Relaxed structures: Mg3Zn5O8

Shear strain was applied to Mg3Zn5O8 between [11-20] and [0001]. The strain is the decrease of the right angle between them, in hundredths of a radian. Only the atoms relaxed in the strained cells.

Mg3Zn5O8 (P3m1), +1.5% shear strain between [11-20] and [0001], relaxed in PBEsol:
16
Lattice="1.6277 0.0122 2.8193 1.6277 0.0122 -2.8193 0.1545 20.6015 0" pbc="T T T"
O 3.251 0.618 0
Zn 0.023 2.578 0
O 3.297 5.799 0
Mg 0.066 7.764 0
O 3.333 10.944 0
Mg 0.102 12.908 0
O 3.369 16.088 0
Mg 0.138 18.052 0
O 1.647 3.189 0.94
Zn 1.674 5.171 0.94
O 1.691 8.34 0.94
Zn 1.709 10.313 0.94
O 1.727 13.484 0.94
Zn 1.746 15.457 0.94
O 1.763 18.629 0.94
Zn 1.782 20.605 0.94

Mg3Zn5O8 (P3m1), +3% shear strain between [11-20] and [0001], relaxed in PBEsol:
16
Lattice="1.6277 0.0244 2.8193 1.6277 0.0244 -2.8193 0.309 20.6015 0" pbc="T T T"
O 3.246 0.642 0
Zn 0.046 2.578 0.001
O 3.339 5.824 -0.001
Mg 0.132 7.764 0
O 3.41 10.969 -0.001
Mg 0.204 12.908 0
O 3.483 16.112 0
Mg 0.276 18.052 0
O 1.666 3.201 0.941
Zn 1.72 5.183 0.939
O 1.754 8.353 0.94
Zn 1.791 10.325 0.939
O 1.826 13.496 0.94
Zn 1.863 15.469 0.94
O 1.898 18.641 0.94
Zn 1.936 20.617 0.94

Mg3Zn5O8 (P3m1), +4.5% shear strain between [11-20] and [0001], relaxed in PBEsol:
16
Lattice="1.6277 0.0366 2.8193 1.6277 0.0366 -2.8193 0.4635 20.6015 0" pbc="T T T"
O 3.241 0.667 0
Zn 0.069 2.578 0.002
O 3.381 5.848 -0.002
Mg 0.198 7.763 -0.001
O 3.489 10.993 -0.001
Mg 0.306 12.908 0
O 3.596 16.137 -0.001
Mg 0.413 18.052 0.001
O 1.684 3.213 0.943
Zn 1.767 5.194 0.938
O 1.818 8.365 0.94
Zn 1.874 10.337 0.939
O 1.925 13.509 0.94
Zn 1.981 15.481 0.94
O 2.033 18.654 0.941
Zn 2.089 20.63 0.94
